Relaxed structures: BaInP

Films of BaInP with (100) faces were cut to different thicknesses. Each has the bulk's composition, and bare surfaces. Indices refer to the conventional cell of the ordered crystal (Pnma). The in-plane lattice was held at the bulk's, and all atoms relaxed.

The (100) surface of BaInP (Pnma), 3.8 Å film, relaxed in r2SCAN:
6
Lattice="5.0307 0 0 0 9.4138 0 0 0 15.3866" pbc="T T F"
Ba 3.773 3.292 6.563
P 3.773 6.353 7.129
In 3.773 8.782 7.125
In 1.258 0.632 8.261
P 1.258 3.061 8.257
Ba 1.258 6.122 8.824

The (100) surface of BaInP (Pnma), 3.8 Å film, relaxed in PBEsol:
6
Lattice="4.9528 0 0 0 9.322 0 0 0 15.3866" pbc="T T F"
Ba 3.715 3.267 6.544
P 3.715 6.259 7.157
In 3.715 8.691 7.165
In 1.238 0.631 8.222
P 1.238 3.063 8.23
Ba 1.238 6.055 8.843

The (100) surface of BaInP (Pnma), 7.6 Å film, relaxed in r2SCAN:
12
Lattice="5.0307 0 0 0 9.4138 0 0 0 19.1753" pbc="T T F"
Ba 3.773 3.39 6.596
P 3.773 6.345 6.635
In 3.773 8.61 7.542
In 1.258 0.626 7.814
P 1.258 3.025 8.535
Ba 1.258 6.245 8.613
Ba 3.773 1.538 10.563
P 3.773 7.732 10.641
In 3.773 5.333 11.361
In 1.258 3.903 11.633
P 1.258 1.638 12.541
Ba 1.258 8.097 12.579

The (100) surface of BaInP (Pnma), 7.6 Å film, relaxed in PBEsol:
12
Lattice="4.9528 0 0 0 9.322 0 0 0 19.1753" pbc="T T F"
Ba 3.715 3.348 6.69
P 3.715 6.26 6.697
In 3.715 8.509 7.685
In 1.238 0.615 7.948
P 1.238 3.041 8.619
Ba 1.238 6.193 8.625
Ba 3.715 1.532 10.55
P 3.715 7.702 10.556
In 3.715 5.276 11.227
In 1.238 3.848 11.49
P 1.238 1.599 12.478
Ba 1.238 8.009 12.485

The (100) surface of BaInP (Pnma), 11.4 Å film, relaxed in r2SCAN:
18
Lattice="5.0307 0 0 0 9.4138 0 0 0 22.964" pbc="T T F"
Ba 3.773 3.237 6.634
P 3.773 6.166 6.589
In 1.258 0.557 7.618
In 3.773 8.431 7.6
Ba 1.258 6.112 8.553
P 1.258 2.873 8.727
P 3.773 7.744 10.328
Ba 3.773 1.451 10.477
In 1.258 3.908 11.396
In 3.773 5.506 11.568
Ba 1.258 7.962 12.487
P 1.258 1.669 12.636
P 3.773 6.54 14.237
Ba 3.773 3.301 14.411
In 3.773 8.857 15.346
In 1.258 0.983 15.364
Ba 1.258 6.177 16.33
P 1.258 3.248 16.375

The (100) surface of BaInP (Pnma), 11.4 Å film, relaxed in PBEsol:
18
Lattice="4.9528 0 0 0 9.322 0 0 0 22.964" pbc="T T F"
Ba 3.715 3.182 6.726
P 3.715 6.081 6.678
In 1.238 0.562 7.668
In 3.715 8.351 7.666
Ba 1.238 6.056 8.626
P 1.238 2.868 8.785
P 3.715 7.689 10.347
Ba 3.715 1.441 10.492
In 1.238 3.871 11.399
In 3.715 5.451 11.565
Ba 1.238 7.881 12.471
P 1.238 1.633 12.617
P 3.715 6.454 14.179
Ba 3.715 3.266 14.338
In 1.238 0.971 15.298
In 3.715 8.76 15.296
Ba 1.238 6.14 16.238
P 1.238 3.241 16.286

The (100) surface of BaInP (Pnma), 15.2 Å film, relaxed in r2SCAN:
24
Lattice="5.0307 0 0 0 9.4138 0 0 0 26.7526" pbc="T T F"
Ba 3.773 3.294 6.595
P 3.773 6.23 6.565
In 1.258 0.657 7.474
In 3.773 8.498 7.563
Ba 1.258 6.176 8.527
P 1.258 2.932 8.71
P 3.773 7.831 10.282
Ba 3.773 1.523 10.413
In 1.258 3.991 11.329
In 3.773 5.576 11.511
Ba 1.258 8.009 12.449
P 1.258 1.768 12.65
P 3.773 6.474 14.102
Ba 3.773 3.302 14.303
In 1.258 0.869 15.242
In 3.773 8.698 15.424
Ba 1.258 6.23 16.34
P 1.258 3.124 16.47
P 3.773 7.639 18.043
Ba 3.773 1.469 18.225
In 1.258 3.791 19.189
In 3.773 5.364 19.278
P 1.258 1.523 20.187
Ba 1.258 8.001 20.158

The (100) surface of BaInP (Pnma), 15.2 Å film, relaxed in PBEsol:
24
Lattice="4.9528 0 0 0 9.322 0 0 0 26.7526" pbc="T T F"
Ba 3.715 3.243 6.719
P 3.715 6.143 6.694
In 1.238 0.65 7.575
In 3.715 8.419 7.664
Ba 1.238 6.12 8.634
P 1.238 2.924 8.788
P 3.715 7.777 10.341
Ba 3.715 1.517 10.464
In 1.238 3.956 11.369
In 3.715 5.517 11.532
Ba 1.238 7.93 12.472
P 1.238 1.735 12.658
P 3.715 6.396 14.094
Ba 3.715 3.269 14.281
In 1.238 0.856 15.22
In 3.715 8.617 15.384
Ba 1.238 6.178 16.288
P 1.238 3.116 16.412
P 3.715 7.585 17.965
Ba 3.715 1.459 18.118
In 1.238 3.758 19.088
In 3.715 5.311 19.178
Ba 1.238 7.904 20.034
P 1.238 1.482 20.059
